Computed properties of Sc5RhAu4 (P4/mmm)

The starting structure is a calculated one from the Alexandria database (agm003645943).

r2SCAN: meta-GGA DFT (our DFT code), gave the structure
HSE06: hybrid DFT (our DFT code), at the r2SCAN geometry
PBEsol: plane-wave DFT (our DFT code), relaxed for itself
PET-OMat-S: machine-learned potential, relaxed for itself

Computing times, on virtual CPUs of a shared AMD EPYC server
Method | k-points | One run
r2SCAN (our DFT code) | 9×9×2 | 63 s on 1 CPU
r2SCAN (VASP) | 9×9×2 | not given
PBEsol (our DFT code) | 9×9×2 | 38 s on 1 CPU
MS0 (VASP) | 9×9×2 | not given
r2SCAN+SOC (our DFT code) | 9×9×2 | 1.7 min on 2 CPUs
HSE06 (our DFT code) | 9×9×2 | 80 s on 6 CPUs
HSE12s (our DFT code) | 9×9×2 | 72 s on 6 CPUs
PET-OMat-S | n/a | under 1 s on 1 CPU
One run is the wall time to compute the 10-atom cell from scratch, at fixed geometry with those k-points, plus any analysis of its bands, orbitals and charges, which differs between methods.

HSE06 tends to make a metal's bands too wide and its moments too large, so a GGA is often nearer to measurement. The density of states is a broadened average over interpolated bands, and can be 20% or more from the value at the Fermi level itself.

{"space_group": "P4/mmm (No. 123)", "abc_angstrom": [3.331, 3.331, 16.959], "angles": [90, 90, 90], "sites": [["Sc", "1a", 0, 0, 0], ["Sc", "2g", 0, 0, 0.2033], ["Sc", "2g", 0, 0, 0.4076], ["Rh", "1d", 0.5, 0.5, 0.5], ["Au", "2h", 0.5, 0.5, 0.0999], ["Au", "2h", 0.5, 0.5, 0.3066]]}

At 0 K, PBEsol finds no imaginary vibration at the zone centre.

Property | Method and value
Formation energy (eV/atom) | r2SCAN gives −0.901, PBEsol gives −0.846, PET-OMat-S gives −0.848
Volume per atom (Å³) | r2SCAN gives 18.82, PBEsol gives 18.36, PET-OMat-S gives 19.12
Bulk modulus (GPa) | PBEsol gives 123, PET-OMat-S gives 109
Density of states at E_F (states/eV per atom) | r2SCAN gives 0.64, HSE06 gives 0.50, PBEsol gives 0.74
Highest phonon at Γ (cm⁻¹) | PBEsol gives 272, PET-OMat-S gives 272

It has no band gap in r2SCAN. It has none in HSE06 or HSE12s either.